Relaxed structures: GeSbTe3

Shear strain was applied to GeSbTe3 between [010] and [100]. The strain is the decrease of the right angle between them, in hundredths of a radian. Indices refer to the conventional cell of the ordered crystal (P21/m). Only the atoms relaxed in the strained cells.

GeSbTe3 (P21/m), relaxed in r2SCAN+rVV10 (VASP):
{"group": "P2_1/m", "cell": {"a": 7.074, "b": 4.116, "c": 10.428, "beta": 90.93}, "sites": [["Ge", "2e", 0.0899, 0.75, 0.2061], ["Sb", "2e", 0.4118, 0.75, 0.824], ["Te", "2e", 0.0689, 0.75, 0.6504], ["Te", "2e", 0.232, 0.25, 0.0033], ["Te", "2e", 0.421, 0.75, 0.3504]]}

GeSbTe3 (P21/m), relaxed in rev-vdW-DF2 (VASP):
{"group": "P2_1/m", "cell": {"a": 7.124, "b": 4.156, "c": 10.238, "beta": 90.45}, "sites": [["Ge", "2e", 0.0845, 0.25, 0.7914], ["Sb", "2e", 0.4163, 0.25, 0.1796], ["Te", "2e", 0.0797, 0.25, 0.3576], ["Te", "2e", 0.2302, 0.75, 0.9954], ["Te", "2e", 0.412, 0.25, 0.6413]]}

GeSbTe3 (P21/m), +0.75% shear strain between [010] and [100], relaxed in r2SCAN+rVV10 (VASP):
{"group": "P-1", "cell": {"a": 4.117, "b": 7.071, "c": 10.429, "alpha": 89.03, "beta": 90.0, "gamma": 89.57}, "sites": [["Ge", "2i", 0.2501, 0.09, 0.7935], ["Sb", "2i", 0.2493, 0.4116, 0.1758], ["Te", "2i", 0.2485, 0.0689, 0.3499], ["Te", "2i", 0.2489, 0.7682, 0.0034], ["Te", "2i", 0.2516, 0.4214, 0.6495]]}

GeSbTe3 (P21/m), +0.75% shear strain between [010] and [100], relaxed in rev-vdW-DF2 (VASP):
{"group": "P-1", "cell": {"a": 4.159, "b": 7.119, "c": 10.247, "alpha": 89.6, "beta": 90.0, "gamma": 89.57}, "sites": [["Ge", "2i", 0.2511, 0.0849, 0.2085], ["Sb", "2i", 0.249, 0.4159, 0.8206], ["Te", "2i", 0.2475, 0.0791, 0.6427], ["Te", "2i", 0.2491, 0.7699, 0.9955], ["Te", "2i", 0.2522, 0.4127, 0.3585]]}

GeSbTe3 (P21/m), +1.5% shear strain between [010] and [100], relaxed in r2SCAN+rVV10 (VASP):
{"group": "P-1", "cell": {"a": 4.117, "b": 7.071, "c": 10.429, "alpha": 89.03, "beta": 90.0, "gamma": 89.14}, "sites": [["Ge", "2i", 0.2511, 0.0897, 0.7937], ["Sb", "2i", 0.2486, 0.4118, 0.1759], ["Te", "2i", 0.2461, 0.0689, 0.3497], ["Te", "2i", 0.2475, 0.7681, 0.0033], ["Te", "2i", 0.253, 0.4211, 0.6496]]}

GeSbTe3 (P21/m), +1.5% shear strain between [010] and [100], relaxed in rev-vdW-DF2 (VASP):
{"group": "P-1", "cell": {"a": 4.159, "b": 7.119, "c": 10.247, "alpha": 89.6, "beta": 89.99, "gamma": 89.14}, "sites": [["Ge", "2i", 0.2523, 0.0847, 0.2086], ["Sb", "2i", 0.248, 0.4161, 0.8205], ["Te", "2i", 0.2448, 0.0793, 0.6425], ["Te", "2i", 0.2481, 0.7698, 0.9955], ["Te", "2i", 0.2546, 0.4126, 0.3584]]}

GeSbTe3 (P21/m), +2.25% shear strain between [010] and [100], relaxed in r2SCAN+rVV10 (VASP):
{"group": "P-1", "cell": {"a": 4.117, "b": 7.071, "c": 10.429, "alpha": 89.03, "beta": 90.0, "gamma": 88.71}, "sites": [["Ge", "2i", 0.2516, 0.0894, 0.7936], ["Sb", "2i", 0.2478, 0.412, 0.1759], ["Te", "2i", 0.244, 0.0693, 0.3497], ["Te", "2i", 0.2463, 0.7681, 0.0032], ["Te", "2i", 0.2548, 0.4208, 0.6497]]}

GeSbTe3 (P21/m), +2.25% shear strain between [010] and [100], relaxed in rev-vdW-DF2 (VASP):
{"group": "P-1", "cell": {"a": 4.159, "b": 7.119, "c": 10.247, "alpha": 89.6, "beta": 89.99, "gamma": 88.71}, "sites": [["Ge", "2i", 0.2538, 0.0845, 0.2086], ["Sb", "2i", 0.247, 0.4162, 0.8205], ["Te", "2i", 0.242, 0.0795, 0.6425], ["Te", "2i", 0.2472, 0.7698, 0.9955], ["Te", "2i", 0.257, 0.4124, 0.3584]]}
